Computed properties of In3Ga3P2Sb4 (Cm)

In3Ga3P2Sb4 was derived from In3Ga3As2Sb4 (Cm; itself made from InSb by substitution) by replacing As by P.

We optimised the atoms and lattice with plane-wave PBE in VASP, keeping the symmetry. For comparison we relaxed it with the machine-learned potential MACE-MPA-0+D3(BJ).

Computing times, on virtual CPUs of a shared server
Method | k-points | One run
PBE (VASP) | 6×6×2 | 3.4 min on 4 CPUs
PBE0 (VASP) | 4×4×1 | 7.6 min on 16 CPUs
MACE-MPA-0+D3(BJ) | n/a | under 1 s on 1 CPU
One run is the wall time to compute the 12-atom cell from scratch, at fixed geometry with those k-points, plus any analysis of its bands, orbitals and charges, which differs between methods.

The formation energy's elemental references include orthorhombic P.

data_In3Ga3P2Sb4
_symmetry_space_group_name_H-M 'Cm'
_symmetry_Int_Tables_number 8
_cell_length_a 14.421
_cell_length_b 4.375
_cell_length_c 12.438
_cell_angle_alpha 90
_cell_angle_beta 114.95
_cell_angle_gamma 90
loop_
_atom_site_label
_atom_site_fract_x
_atom_site_fract_y
_atom_site_fract_z
Ga1 0.3209 0 0.6552
Ga2 0.0114 0 0.5006
Ga3 0.6557 0 0.3481
P1 0.5106 0 0.3964
P2 0.1664 0 0.6855
In1 0.0048 0 0.0013
In2 0.3471 0 0.1943
In3 0.6639 0 0.8031
Sb1 0.8271 0 0.0412
Sb2 0.4912 0 0.8553
Sb3 0.836 0 0.539
Sb4 0.1648 0 0.23

At 0 K, MACE-MPA-0+D3(BJ) finds no imaginary vibration in a supercell of 48 atoms.

Formation energy (eV/atom): PBE gives −0.149, MACE-MPA-0+D3(BJ) gives −0.110
Volume per atom (Å³): PBE gives 29.65, MACE-MPA-0+D3(BJ) gives 28.37
Bulk modulus (GPa): MACE-MPA-0+D3(BJ) gives 54

It has no band gap in PBE.